Relaxed structures: RbNaMg2P2

One point defect at a time was put into RbNaMg2P2: Na vacancy; P vacancy (site 1 of 2); Rb vacancy. The perfect cell has 24 atoms. Its lattice was held, and the atoms relaxed.

A neutral Na vacancy in RbNaMg2P2 (P4mm), 24-atom cell, spin-polarized, relaxed in r2SCAN:
{"group": "I4mm", "cell": {"a": 8.748, "c": 15.805}, "sites": [["Mg", "8d", 0, 0.2457, 0.9433], ["Mg", "8d", 0, 0.249, 0.4375], ["Na", "2a", 0, 0, 0.5891], ["Na", "4b", 0, 0.5, 0.0888], ["P", "2a", 0, 0, 0.3516], ["P", "2a", 0, 0, 0.8508], ["P", "4b", 0, 0.5, 0.3531], ["P", "8c", 0.2449, 0.2449, 0.531], ["Rb", "8c", 0.2445, 0.2445, 0.2473]]}

A neutral Na vacancy in RbNaMg2P2 (P4mm), 24-atom cell, spin-polarized, relaxed in PBEsol:
{"group": "I4mm", "cell": {"a": 8.719, "c": 15.48}, "sites": [["Mg", "8d", 0, 0.2462, 0.9426], ["Mg", "8d", 0, 0.2482, 0.4369], ["Na", "2a", 0, 0, 0.5942], ["Na", "4b", 0, 0.5, 0.094], ["P", "2a", 0, 0, 0.3472], ["P", "2a", 0, 0, 0.847], ["P", "4b", 0, 0.5, 0.349], ["P", "8c", 0.245, 0.245, 0.5322], ["Rb", "8c", 0.2441, 0.2441, 0.2478]]}

A neutral Na vacancy in RbNaMg2P2 (P4mm), 24-atom cell, spin-polarized, relaxed in r2SCAN+D3(BJ)-ATM:
{"group": "I4mm", "cell": {"a": 8.71, "c": 15.532}, "sites": [["Mg", "8d", 0, 0.2458, 0.4426], ["Mg", "8d", 0, 0.2491, 0.9375], ["Na", "2a", 0, 0, 0.0934], ["Na", "4b", 0, 0.5, 0.093], ["P", "2a", 0, 0, 0.348], ["P", "2a", 0, 0, 0.8502], ["P", "4b", 0, 0.5, 0.3505], ["P", "8c", 0.2453, 0.2453, 0.0315], ["Rb", "8c", 0.2438, 0.2438, 0.7467]]}

A neutral P vacancy (site 1 of 2) in RbNaMg2P2 (P4mm), 24-atom cell, spin-polarized, relaxed in r2SCAN:
{"group": "I4mm", "cell": {"a": 8.748, "c": 15.805}, "sites": [["Mg", "8d", 0, 0.2486, 0.6914], ["Mg", "8d", 0, 0.2516, 0.1861], ["Na", "8c", 0.2329, 0.2329, 0.3423], ["P", "2a", 0, 0, 0.2805], ["P", "4b", 0, 0.5, 0.2836], ["P", "8c", 0.2486, 0.2486, 0.601], ["Rb", "2a", 0, 0, 0.5037], ["Rb", "2a", 0, 0, 0.99], ["Rb", "4b", 0, 0.5, 0.4994]]}

A neutral P vacancy (site 1 of 2) in RbNaMg2P2 (P4mm), 24-atom cell, spin-polarized, relaxed in PBEsol:
{"group": "I4mm", "cell": {"a": 8.719, "c": 15.48}, "sites": [["Mg", "8d", 0, 0.2483, 0.6899], ["Mg", "8d", 0, 0.2513, 0.1857], ["Na", "8c", 0.2326, 0.2326, 0.3478], ["P", "2a", 0, 0, 0.2815], ["P", "4b", 0, 0.5, 0.2845], ["P", "8c", 0.2489, 0.2489, 0.5967], ["Rb", "2a", 0, 0, 0.5036], ["Rb", "2a", 0, 0, 0.9896], ["Rb", "4b", 0, 0.5, 0.4998]]}

A neutral P vacancy (site 1 of 2) in RbNaMg2P2 (P4mm), 24-atom cell, spin-polarized, relaxed in r2SCAN+D3(BJ)-ATM:
{"group": "I4mm", "cell": {"a": 8.71, "c": 15.532}, "sites": [["Mg", "8d", 0, 0.2478, 0.6915], ["Mg", "8d", 0, 0.2515, 0.1855], ["Na", "8c", 0.2324, 0.2324, 0.346], ["P", "2a", 0, 0, 0.281], ["P", "4b", 0, 0.5, 0.2842], ["P", "8c", 0.2486, 0.2486, 0.5985], ["Rb", "2a", 0, 0, 0.503], ["Rb", "2a", 0, 0, 0.986], ["Rb", "4b", 0, 0.5, 0.4993]]}

A neutral Rb vacancy in RbNaMg2P2 (P4mm), 24-atom cell, spin-polarized, relaxed in r2SCAN:
{"group": "I4mm", "cell": {"a": 8.748, "c": 15.805}, "sites": [["Mg", "8d", 0, 0.2461, 0.6862], ["Mg", "8d", 0, 0.251, 0.1876], ["Na", "8c", 0.237, 0.237, 0.346], ["P", "2a", 0, 0, 0.2802], ["P", "2a", 0, 0, 0.7825], ["P", "4b", 0, 0.5, 0.2811], ["P", "8c", 0.2487, 0.2487, 0.101], ["Rb", "2a", 0, 0, 0.9988], ["Rb", "4b", 0, 0.5, 0.4996]]}

A neutral Rb vacancy in RbNaMg2P2 (P4mm), 24-atom cell, spin-polarized, relaxed in PBEsol:
{"group": "I4mm", "cell": {"a": 8.719, "c": 15.48}, "sites": [["Mg", "8d", 0, 0.2464, 0.6848], ["Mg", "8d", 0, 0.2497, 0.1864], ["Na", "8c", 0.232, 0.232, 0.3542], ["P", "2a", 0, 0, 0.2825], ["P", "2a", 0, 0, 0.7822], ["P", "4b", 0, 0.5, 0.2813], ["P", "8c", 0.2485, 0.2485, 0.0951], ["Rb", "2a", 0, 0, 0.9973], ["Rb", "4b", 0, 0.5, 0.4998]]}

A neutral Rb vacancy in RbNaMg2P2 (P4mm), 24-atom cell, spin-polarized, relaxed in r2SCAN+D3(BJ)-ATM:
{"group": "I4mm", "cell": {"a": 8.71, "c": 15.532}, "sites": [["Mg", "8d", 0, 0.2463, 0.6849], ["Mg", "8d", 0, 0.2499, 0.1868], ["Na", "8c", 0.232, 0.232, 0.3534], ["P", "2a", 0, 0, 0.2822], ["P", "2a", 0, 0, 0.7814], ["P", "4b", 0, 0.5, 0.2807], ["P", "8c", 0.2486, 0.2486, 0.0968], ["Rb", "2a", 0, 0, 0.9962], ["Rb", "4b", 0, 0.5, 0.4986]]}
